Relaxed structures: MoSSe

In MoSSe, one Mo atom in 8 (site 1 of 2) was replaced by In or Sn. All runs used one cell of 24 atoms, in which the atoms and the lattice relaxed.

MoSSe (P-1), relaxed in PBE+D3(BJ) (VASP):
{"group": "P-1", "cell": {"a": 3.212, "b": 5.551, "c": 12.85, "alpha": 78.69, "beta": 82.82, "gamma": 90.0}, "sites": [["Mo", "2i", 0.1247, 0.4583, 0.7506], ["Mo", "2i", 0.3753, 0.0407, 0.2493], ["S", "2i", 0.0639, 0.7364, 0.8722], ["S", "2i", 0.3143, 0.6522, 0.3714], ["Se", "2i", 0.1934, 0.8541, 0.6132], ["Se", "2i", 0.4443, 0.7694, 0.1114]]}

In substituting for Mo (site 1 of 2) in MoSSe (P-1), 1 in 8, spin-polarized, relaxed in PBE+D3(BJ) (VASP):
24
Lattice="-1.1195 -3.2619 5.561 1.1184 -3.2614 -5.5609 12.7119 1.6332 -0.0471" pbc="T T T"
S 11.958 -1.63 -4.224
S 5.444 -1.634 -3.653
Mo 3.78 -3.262 -3.023
In 10.022 -1.625 -2.57
S 8.31 -3.369 -1.905
S 1.939 -3.263 -1.468
Se 11.624 -3.372 -1.26
Se 11.629 0.124 -1.261
Se 5.072 -3.26 -0.835
Se 5.075 -0.004 -0.836
Mo 3.222 -4.894 -0.239
Mo 3.217 -1.63 -0.238
Mo 9.5 -3.289 0.179
Mo 9.502 0.028 0.178
Se 7.557 -4.891 0.672
Se 7.661 -1.629 0.781
Se 1.176 -4.892 1.281
Se 1.174 -1.632 1.283
S 10.744 -1.63 1.403
S 4.325 -1.629 1.907
Mo 2.668 -3.263 2.537
Mo 8.913 -1.627 2.984
S 7.19 -3.148 3.656
S 0.827 -3.261 4.088

Sn substituting for Mo (site 1 of 2) in MoSSe (P-1), 1 in 8, spin-polarized, relaxed in PBE+D3(BJ) (VASP):
24
Lattice="-1.125 -3.2829 5.5693 1.125 -3.2844 -5.5702 12.6388 1.6421 -0.0753" pbc="T T T"
S 11.914 -1.644 -4.265
S 5.419 -1.643 -3.663
Mo 3.762 -3.284 -3.035
Sn 9.983 -1.64 -2.604
S 8.272 -3.385 -1.938
S 1.925 -3.284 -1.474
Se 11.542 -3.376 -1.301
Se 11.543 0.092 -1.299
Se 5.047 -3.282 -0.842
Se 5.049 -0.001 -0.841
Mo 3.201 -4.926 -0.245
Mo 3.198 -1.641 -0.244
Mo 9.446 -3.305 0.155
Mo 9.446 0.02 0.155
Se 7.544 -4.927 0.67
Se 7.615 -1.643 0.766
Se 1.158 -4.924 1.278
Se 1.157 -1.642 1.28
S 10.689 -1.643 1.389
S 4.296 -1.64 1.906
Mo 2.641 -3.283 2.536
Mo 8.869 -1.641 2.978
S 7.145 -3.18 3.633
S 0.802 -3.282 4.093
